Relaxed structures: Si

In pure Si, one Si atom in 36 was replaced by S, Co or Se. All runs used one cell of 36 atoms, in which the atoms and the lattice relaxed.

S substituting for Si in Si (P63/mmc), 1 in 36, relaxed in r2SCAN (VASP):
{"group": "R3m", "cell": {"a": 11.535, "c": 18.846}, "sites": [["S", "3a", 0, 0, 0.0904], ["Si", "3a", 0, 0, 0.2963], ["Si", "3a", 0, 0, 0.4221], ["Si", "3a", 0, 0, 0.6324], ["Si", "3a", 0, 0, 0.7578], ["Si", "3a", 0, 0, 0.9656], ["Si", "9b", 0.0992, 0.5496, 0.7978], ["Si", "9b", 0.1102, 0.5551, 0.5931], ["Si", "9b", 0.1104, 0.2209, 0.8003], ["Si", "9b", 0.1106, 0.5553, 0.9223], ["Si", "9b", 0.1107, 0.2214, 0.465], ["Si", "9b", 0.1108, 0.2216, 0.5899], ["Si", "18c", 0.0015, 0.3342, 0.2983], ["Si", "18c", 0.0024, 0.3351, 0.4234]]}

S substituting for Si in Si (P63/mmc), 1 in 36, relaxed in PBEsol (GPAW):
{"group": "R3m", "cell": {"a": 11.538, "c": 18.803}, "sites": [["S", "3a", 0, 0, 0.0914], ["Si", "3a", 0, 0, 0.2959], ["Si", "3a", 0, 0, 0.4217], ["Si", "3a", 0, 0, 0.6324], ["Si", "3a", 0, 0, 0.758], ["Si", "3a", 0, 0, 0.9665], ["Si", "9b", 0.1004, 0.5502, 0.7971], ["Si", "9b", 0.1102, 0.5551, 0.5938], ["Si", "9b", 0.1102, 0.2204, 0.8007], ["Si", "9b", 0.1105, 0.221, 0.4648], ["Si", "9b", 0.1107, 0.2213, 0.5899], ["Si", "9b", 0.1107, 0.5553, 0.922], ["Si", "18c", 0.002, 0.3345, 0.2981], ["Si", "18c", 0.003, 0.3356, 0.4234]]}

Co substituting for Si in Si (P63/mmc), 1 in 36, spin-polarized, relaxed in r2SCAN (VASP):
{"group": "R3m", "cell": {"a": 11.473, "c": 18.883}, "sites": [["Co", "3a", 0, 0, 0.0953], ["Si", "3a", 0, 0, 0.2977], ["Si", "3a", 0, 0, 0.4224], ["Si", "3a", 0, 0, 0.6322], ["Si", "3a", 0, 0, 0.7571], ["Si", "3a", 0, 0, 0.976], ["Si", "9b", 0.1082, 0.2165, 0.1287], ["Si", "9b", 0.1096, 0.2193, 0.9259], ["Si", "9b", 0.1106, 0.2212, 0.8], ["Si", "9b", 0.1107, 0.2214, 0.4652], ["Si", "9b", 0.1107, 0.2214, 0.2545], ["Si", "9b", 0.1109, 0.2218, 0.5898], ["Si", "18c", 0, 0.3339, 0.9648], ["Si", "18c", 0.0002, 0.3343, 0.4231]]}

Co substituting for Si in Si (P63/mmc), 1 in 36, spin-polarized, relaxed in PBEsol (GPAW):
{"group": "R3m", "cell": {"a": 11.472, "c": 18.844}, "sites": [["Co", "3a", 0, 0, 0.7631], ["Si", "3a", 0, 0, 0.0888], ["Si", "3a", 0, 0, 0.2988], ["Si", "3a", 0, 0, 0.4238], ["Si", "3a", 0, 0, 0.6454], ["Si", "3a", 0, 0, 0.964], ["Si", "9b", 0.1074, 0.2148, 0.7944], ["Si", "9b", 0.1091, 0.2182, 0.5932], ["Si", "9b", 0.1105, 0.221, 0.467], ["Si", "9b", 0.1106, 0.2212, 0.1317], ["Si", "9b", 0.1106, 0.2213, 0.9205], ["Si", "9b", 0.1109, 0.2218, 0.2565], ["Si", "18c", 0.0001, 0.3341, 0.6313], ["Si", "18c", 0.0004, 0.3345, 0.0898]]}

Se substituting for Si in Si (P63/mmc), 1 in 36, relaxed in r2SCAN (VASP):
{"group": "R3m", "cell": {"a": 11.559, "c": 18.923}, "sites": [["Se", "3a", 0, 0, 0.0913], ["Si", "3a", 0, 0, 0.2964], ["Si", "3a", 0, 0, 0.4222], ["Si", "3a", 0, 0, 0.6323], ["Si", "3a", 0, 0, 0.7577], ["Si", "3a", 0, 0, 0.96], ["Si", "9b", 0.092, 0.546, 0.8002], ["Si", "9b", 0.1089, 0.5545, 0.5915], ["Si", "9b", 0.1095, 0.5547, 0.9235], ["Si", "9b", 0.1108, 0.2216, 0.465], ["Si", "9b", 0.1108, 0.2217, 0.7995], ["Si", "9b", 0.1109, 0.2217, 0.5899], ["Si", "18c", 0.001, 0.3343, 0.2986], ["Si", "18c", 0.003, 0.3349, 0.4233]]}

Se substituting for Si in Si (P63/mmc), 1 in 36, relaxed in PBEsol (GPAW):
{"group": "R3m", "cell": {"a": 11.562, "c": 18.884}, "sites": [["Se", "3a", 0, 0, 0.7587], ["Si", "3a", 0, 0, 0.0884], ["Si", "3a", 0, 0, 0.299], ["Si", "3a", 0, 0, 0.4245], ["Si", "3a", 0, 0, 0.6273], ["Si", "3a", 0, 0, 0.9626], ["Si", "9b", 0.0926, 0.5463, 0.4664], ["Si", "9b", 0.1088, 0.5544, 0.2588], ["Si", "9b", 0.1096, 0.5548, 0.5902], ["Si", "9b", 0.1106, 0.2212, 0.1315], ["Si", "9b", 0.1106, 0.2213, 0.4665], ["Si", "9b", 0.1107, 0.2214, 0.2565], ["Si", "18c", 0.0014, 0.3346, 0.9651], ["Si", "18c", 0.0036, 0.3354, 0.09]]}
